Relaxed structures: MnRh

In MnRh, every Mn atom was replaced by Mg, Ti, Fe or In. Each began in the structure of MnRh, and the atoms and the lattice relaxed within its symmetry.

TiRh (Pm-3m), held on the lattice of MnRh, relaxed in PBEsol (VASP):
{"group": "Pm-3m", "cell": {"a": 2.988}, "sites": [["Rh", "1b", 0.5, 0.5, 0.5], ["Ti", "1a", 0, 0, 0]]}
